Relaxed structures: CsKPdH4

One point defect at a time was put into CsKPdH4: H vacancy; Pd vacancy; H interstitial. The perfect cell has 56 atoms. Its lattice was held, and the atoms relaxed.

A neutral H vacancy in CsKPdH4 (I-4m2), 56-atom cell, spin-polarized, relaxed in HSE06:
55
Lattice="-6.2045 6.2045 8.204 6.2045 -6.2045 8.204 6.2045 6.2045 -8.204" pbc="T T T"
Cs 3.098 9.301 -4.088
K 6.098 6.113 -3.988
H 5.081 1.902 -2.163
H 7.395 1.912 -2.051
Pd 6.234 3.072 -2.051
H 5.064 4.242 -2.051
H 7.405 4.225 -1.939
K 3.194 3.208 -0.114
Cs 0.056 0.003 0.042
H 4.153 1.282 1.789
H 8.133 -1.174 2.034
H 10.459 -1.182 2.019
Pd 9.3 -0.013 2.046
H 1.953 5.04 2.042
H 1.949 7.376 2.031
H 4.244 -1.141 2.051
Pd 3.072 0.03 2.051
H 10.471 1.149 2.06
H 8.135 1.153 2.071
H 4.284 5.053 2.083
Pd 3.115 6.211 2.056
H 4.276 7.378 2.068
H 1.82 -1.051 2.313
Cs 3.106 -3.086 4.111
K 6.189 -0.012 4.07
Cs 3.099 3.047 4.06
K 0.017 6.188 4.083
K 6.19 6.202 4.133
H 5.067 -1.929 6.134
H 7.395 -1.917 6.122
H 1.15 1.903 6.119
H 5.032 1.944 6.127
Pd -0.014 3.071 6.145
H 1.151 4.235 6.11
H 5.072 -4.253 6.196
H 7.403 -4.252 6.187
Pd 6.235 -3.089 6.161
H -1.186 1.911 6.184
H 7.356 1.951 6.153
Pd 6.192 3.114 6.153
H -1.173 4.24 6.172
H 5.025 4.282 6.153
H 7.362 4.274 6.179
K 3.118 -3.12 8.223
Cs 0.025 0.007 8.237
Cs 6.21 0.004 8.19
K -3.09 3.118 8.236
K 3.105 3.117 8.172
Cs -0.016 6.201 8.195
H 4.273 1.159 10.218
H 1.944 -1.171 10.292
H 4.277 -1.175 10.255
Pd 3.111 -0.009 10.255
H 1.947 1.156 10.255
Cs 3.095 3.077 12.273

A neutral H vacancy in CsKPdH4 (I-4m2), 56-atom cell, spin-polarized, relaxed in PBEsol:
55
Lattice="-6.0574 6.0574 8.1466 6.0574 -6.0574 8.1466 6.0574 6.0574 -8.1466" pbc="T T T"
Cs 3.024 9.085 -4.062
K 5.953 5.978 -3.968
H 4.934 1.829 -2.142
H 7.249 1.837 -2.037
Pd 6.088 2.998 -2.037
H 4.92 4.166 -2.037
H 7.258 4.152 -1.932
K 3.108 3.133 -0.106
Cs 0.078 0.008 0.051
H 4.093 1.26 1.78
H 7.914 -1.171 2.022
H 10.24 -1.178 2
H 4.158 -1.13 2.037
Pd 2.997 0.032 2.037
Pd 9.081 -0.01 2.031
H 10.252 1.15 2.043
H 1.879 4.892 2.03
Pd 3.039 6.062 2.042
H 1.874 7.227 2.014
H 7.917 1.155 2.059
H 4.207 4.903 2.073
H 4.2 7.229 2.051
H 1.769 -1.064 2.293
K 6.047 -0.002 4.047
Cs 3.021 2.951 4.023
Cs 3.034 -3.026 4.087
K 0.016 6.036 4.052
K 6.042 6.057 4.106
H 7.256 -4.171 6.145
Pd 6.086 -3.011 6.119
H 4.915 -1.855 6.091
H 7.242 -1.836 6.075
H -1.192 1.844 6.145
H 1.142 1.83 6.075
H 4.883 1.875 6.088
H 7.206 1.88 6.11
Pd -0.018 3 6.101
Pd 6.042 3.044 6.11
H -1.174 4.171 6.129
H 1.15 4.159 6.059
H 4.876 4.21 6.11
H 7.211 4.204 6.131
H 4.927 -4.179 6.16
Cs 6.058 0.005 8.135
K 3.029 3.045 8.114
Cs -0.003 6.053 8.133
K 3.05 -3.045 8.168
Cs 0.019 0.006 8.176
K -3.027 3.039 8.173
H 1.868 -1.167 10.214
H 4.199 -1.171 10.183
Pd 3.034 -0.005 10.183
H 1.87 1.158 10.183
H 4.196 1.161 10.152
Cs 3.022 3.01 12.19

A neutral H vacancy in CsKPdH4 (I-4m2), 56-atom cell, spin-polarized, relaxed in r2SCAN:
55
Lattice="-6.135 6.135 8.2417 6.135 -6.135 8.2417 6.135 6.135 -8.2417" pbc="T T T"
Cs 3.061 9.2 -4.109
K 6.036 6.051 -4.016
H 5.001 1.875 -2.143
H 7.318 1.884 -2.06
Pd 6.157 3.045 -2.06
H 4.988 4.215 -2.06
H 7.327 4.202 -1.978
K 3.151 3.167 -0.105
Cs 0.067 0.011 0.043
H 4.153 1.251 1.846
H 8.042 -1.169 2.043
H 10.368 -1.175 2.037
H 1.911 4.96 2.049
H 1.909 7.296 2.049
H 4.225 -1.158 2.06
Pd 3.058 0.01 2.06
Pd 9.208 -0.006 2.056
H 8.041 1.159 2.072
H 10.377 1.157 2.072
H 4.242 4.969 2.083
Pd 3.074 6.13 2.065
H 4.236 7.296 2.078
H 1.817 -1.085 2.275
Cs 3.076 -3.066 4.133
K 6.115 0 4.085
Cs 3.056 3 4.078
K 0.012 6.118 4.103
K 6.12 6.133 4.148
H 7.317 -1.877 6.147
H 1.152 4.204 6.134
H 4.998 -4.219 6.228
H 7.329 -4.213 6.207
Pd 6.159 -3.052 6.189
H 4.988 -1.894 6.171
H -1.19 1.885 6.215
H 1.146 1.873 6.156
H 4.954 1.918 6.169
H 7.279 1.923 6.181
Pd -0.016 3.043 6.174
Pd 6.115 3.087 6.181
H -1.174 4.215 6.192
H 7.285 4.248 6.194
H 4.948 4.255 6.181
Cs 6.137 0.007 8.229
K 3.07 3.082 8.214
Cs -0.001 6.126 8.23
K 3.084 -3.079 8.26
Cs 0.017 0.006 8.269
K -3.068 3.087 8.277
H 1.907 -1.17 10.327
H 4.24 -1.173 10.302
Pd 3.074 -0.007 10.302
H 1.91 1.158 10.302
H 4.237 1.16 10.277
Cs 3.061 3.05 12.335

A neutral Pd vacancy in CsKPdH4 (I-4m2), 56-atom cell, relaxed in HSE06:
55
Lattice="-6.2045 6.2045 8.204 6.2045 -6.2045 8.204 6.2045 6.2045 -8.204" pbc="T T T"
K 5.747 6.205 -3.885
H 7.378 4.278 -2.248
H 7.351 1.949 -2.109
Pd 6.206 3.122 -2.108
H 5.025 4.286 -2.091
H 5.054 1.963 -1.981
K 3.129 8.778 -0.251
K 9.211 2.7 -0.235
K 3.054 3.426 -0.244
Cs 0.222 0.102 -0.032
Cs 5.629 0.072 0.373
H 2.735 1.237 1.011
H 4.347 7.35 1.947
H 8.231 -1.073 1.958
Pd 9.381 0.093 2.003
H 8.192 1.237 1.957
H 10.547 1.268 2.04
H 4.318 4.999 2.032
Pd 3.175 6.189 2.047
H 10.549 -1.067 2.054
H 2.02 7.366 2.06
H 2.011 5.034 2.152
H 2.072 -0.13 2.262
H 1.631 -0.637 2.634
H -1.825 5.542 2.603
H 4.61 -0.333 3.119
Cs 3.289 2.444 3.75
Cs 3.339 -2.822 3.967
Cs -3.034 3.296 4.049
K 6.052 6.101 4.108
K 0.294 6.187 4.301
K 6.714 -0.054 4.388
H 1.09 1.868 5.792
H 4.923 -4.431 6.071
Pd 6.075 -3.262 6.14
H -1.234 1.81 6.147
H 5.13 1.898 6.128
Pd -0.061 2.99 6.15
H 5.145 4.195 6.093
H 7.244 -2.09 6.2
H 7.458 1.847 6.228
Pd 6.305 3.04 6.173
H 1.092 4.15 6.154
H 7.473 4.205 6.237
H -1.193 4.131 6.507
H 4.925 -2.166 6.566
K 3.139 3.317 8.031
Cs 0.221 -0.049 8.194
Cs 6.082 -0.073 8.323
H 2.07 1.455 9.811
H 4.334 1.506 10.011
Pd 3.193 0.369 10.301
H 2.005 -0.753 10.581
Cs 3.106 3.03 12.234
H 0.996 1.827 13.923

A neutral Pd vacancy in CsKPdH4 (I-4m2), 56-atom cell, relaxed in PBEsol:
55
Lattice="-6.0574 6.0574 8.1466 6.0574 -6.0574 8.1466 6.0574 6.0574 -8.1466" pbc="T T T"
K 5.676 6.024 -3.882
Pd 6.068 3.018 -2.056
H 4.879 4.175 -2.083
H 7.237 4.178 -2.111
H 4.925 1.838 -2.012
H 7.232 1.867 -2.017
K 3.002 3.321 -0.246
K 3.047 8.637 -0.205
K 9.034 2.874 -0.062
Cs 0.179 0.091 0.013
Cs 5.626 0.073 0.33
H 2.699 1.137 1.052
H 8.014 -1.137 1.92
H 10.331 -1.14 2.021
Pd 9.169 0.028 1.998
H 2.114 0.398 2
H 7.99 1.18 1.98
H 4.205 4.858 2.009
H 4.224 7.216 1.973
H 10.329 1.201 2.074
H 1.908 4.876 2.144
Pd 3.061 6.044 2.052
H 1.904 7.219 2.1
H 1.683 -0.062 2.604
H 4.517 -0.258 3.017
Cs 3.192 2.379 3.737
Cs 3.174 -2.664 3.942
Cs -2.986 3.14 4.069
K 5.917 5.975 4.06
K 0.245 6.016 4.24
K 6.571 -0.067 4.341
H 1.114 1.824 5.837
H 4.785 -4.292 6.03
Pd 5.967 -3.156 6.091
H 7.157 -2.006 6.148
H -1.222 1.76 6.11
H 4.961 1.844 6.094
Pd -0.057 2.944 6.129
Pd 6.131 2.993 6.136
H 1.093 4.106 6.145
H 4.962 4.137 6.051
H 7.293 1.811 6.196
H 7.288 4.169 6.19
H 4.823 -2.019 6.404
H -1.201 4.093 6.419
K 3.04 3.164 7.997
Cs 0.127 -0.03 8.126
Cs 5.998 -0.048 8.221
H 1.925 1.284 9.931
H 4.216 1.296 10.035
Pd 3.071 0.13 10.169
H 1.903 -1.033 10.292
H 4.258 -0.986 10.416
Cs 3.044 2.912 12.14
H 1.031 1.741 13.927

A neutral Pd vacancy in CsKPdH4 (I-4m2), 56-atom cell, relaxed in r2SCAN:
55
Lattice="-6.135 6.135 8.2417 6.135 -6.135 8.2417 6.135 6.135 -8.2417" pbc="T T T"
K 5.704 6.132 -3.889
H 7.297 4.25 -2.171
H 7.301 1.934 -2.055
Pd 6.134 3.081 -2.097
H 4.936 4.233 -2.118
H 4.997 1.898 -2.038
K 3.023 3.367 -0.261
K 3.095 8.797 -0.204
K 9.139 2.929 -0.056
Cs 0.151 0.096 -0.018
Cs -0.041 6.082 0.074
Cs 5.666 0.097 0.35
H 2.705 1.176 1.015
H 8.147 -1.118 1.924
Pd 9.299 0.046 2.029
H 8.118 1.197 1.997
H 4.256 4.951 2.049
H 4.278 7.309 1.977
H 10.463 -1.121 2.07
H 10.462 1.218 2.129
Pd 3.112 6.14 2.075
H 1.953 7.315 2.102
H 2.053 0.15 2.177
H 1.957 4.976 2.184
H 1.669 -0.315 2.687
H 4.606 -0.313 3.102
Cs 3.244 2.425 3.769
Cs 3.233 -2.752 4.006
Cs -3.024 3.203 4.116
K 6 6.052 4.095
K 0.238 6.112 4.283
K 6.68 -0.057 4.409
H 1.113 1.856 5.91
H 4.85 -4.339 6.105
H 5.034 4.168 6.093
Pd 6.03 -3.201 6.158
H 7.222 -2.049 6.209
H -1.227 1.826 6.197
H 5.052 1.875 6.172
Pd -0.043 2.997 6.19
Pd 6.212 3.034 6.199
H 1.118 4.146 6.183
H 7.36 4.22 6.239
H 7.389 1.864 6.281
H 4.891 -2.073 6.517
H -1.176 4.16 6.465
K 3.083 3.203 8.081
Cs 0.125 -0.029 8.22
H 1.987 1.289 10.028
H 4.28 1.301 10.173
Pd 3.132 0.135 10.277
H 1.963 -1.035 10.373
H 4.316 -0.981 10.535
Cs 3.069 2.967 12.275
H 1.009 1.779 14.043

A neutral H interstitial in CsKPdH4 (I-4m2), 56-atom cell, spin-polarized, relaxed in HSE06:
{"group": "Imm2", "cell": {"a": 12.409, "b": 12.409, "c": 16.408}, "sites": [["Cs", "4c", 0.2477, 0.5, 0.2486], ["Cs", "4c", 0.2478, 0.5, 0.7484], ["Cs", "4d", 0, 0.2475, 0.9982], ["Cs", "4d", 0, 0.2528, 0.4996], ["H", "2a", 0, 0, 0.2712], ["H", "8e", 0.0938, 0.406, 0.3738], ["H", "8e", 0.0939, 0.0928, 0.3757], ["H", "8e", 0.0939, 0.0938, 0.8722], ["H", "8e", 0.094, 0.4062, 0.8756], ["H", "8e", 0.1544, 0.3437, 0.6246], ["H", "8e", 0.1552, 0.156, 0.6252], ["H", "8e", 0.1567, 0.3428, 0.1222], ["H", "8e", 0.1586, 0.1549, 0.1212], ["K", "4c", 0.2449, 0.5, 0.0024], ["K", "4c", 0.2499, 0, 0.9982], ["K", "4d", 0, 0.241, 0.2447], ["K", "4d", 0, 0.2481, 0.7488], ["Pd", "2a", 0, 0, 0.3719], ["Pd", "2a", 0, 0, 0.8722], ["Pd", "2b", 0, 0.5, 0.3738], ["Pd", "2b", 0, 0.5, 0.8756], ["Pd", "8e", 0.2486, 0.2504, 0.6233]]}

A neutral H interstitial in CsKPdH4 (I-4m2), 56-atom cell, spin-polarized, relaxed in PBEsol:
{"group": "Imm2", "cell": {"a": 12.115, "b": 12.115, "c": 16.293}, "sites": [["Cs", "4c", 0.246, 0.5, 0.7483], ["Cs", "4c", 0.249, 0.5, 0.2486], ["Cs", "4d", 0, 0.2475, 0.999], ["Cs", "4d", 0, 0.2522, 0.4989], ["H", "2a", 0, 0, 0.2701], ["H", "8e", 0.096, 0.4037, 0.3731], ["H", "8e", 0.0961, 0.4039, 0.8761], ["H", "8e", 0.0962, 0.096, 0.8731], ["H", "8e", 0.0964, 0.0951, 0.3743], ["H", "8e", 0.1515, 0.3458, 0.6243], ["H", "8e", 0.1524, 0.1537, 0.625], ["H", "8e", 0.155, 0.3451, 0.1228], ["H", "8e", 0.1569, 0.1527, 0.1218], ["K", "4c", 0.2457, 0.5, 0.0022], ["K", "4c", 0.2497, 0.5, 0.4983], ["K", "4d", 0, 0.244, 0.2451], ["K", "4d", 0, 0.2484, 0.7491], ["Pd", "2a", 0, 0, 0.371], ["Pd", "2a", 0, 0, 0.8731], ["Pd", "2b", 0, 0.5, 0.3731], ["Pd", "2b", 0, 0.5, 0.8761], ["Pd", "8e", 0.248, 0.2503, 0.6234]]}

A neutral H interstitial in CsKPdH4 (I-4m2), 56-atom cell, spin-polarized, relaxed in r2SCAN:
{"group": "Imm2", "cell": {"a": 12.27, "b": 12.27, "c": 16.483}, "sites": [["Cs", "4c", 0.2466, 0.5, 0.7484], ["Cs", "4c", 0.2484, 0.5, 0.2484], ["Cs", "4d", 0, 0.2473, 0.9987], ["Cs", "4d", 0, 0.2526, 0.4992], ["H", "2a", 0, 0, 0.2711], ["H", "8e", 0.0949, 0.4049, 0.3733], ["H", "8e", 0.095, 0.4051, 0.8761], ["H", "8e", 0.095, 0.0949, 0.8726], ["H", "8e", 0.0951, 0.094, 0.3751], ["H", "8e", 0.1529, 0.3449, 0.6243], ["H", "8e", 0.1538, 0.155, 0.625], ["H", "8e", 0.1559, 0.3437, 0.1226], ["H", "8e", 0.1579, 0.1537, 0.1216], ["K", "4c", 0.2455, 0.5, 0.0023], ["K", "4c", 0.2498, 0.5, 0.4982], ["K", "4d", 0, 0.2423, 0.2449], ["K", "4d", 0, 0.2483, 0.749], ["Pd", "2a", 0, 0, 0.3715], ["Pd", "2a", 0, 0, 0.8726], ["Pd", "2b", 0, 0.5, 0.3733], ["Pd", "2b", 0, 0.5, 0.8761], ["Pd", "8e", 0.2483, 0.2505, 0.6233]]}
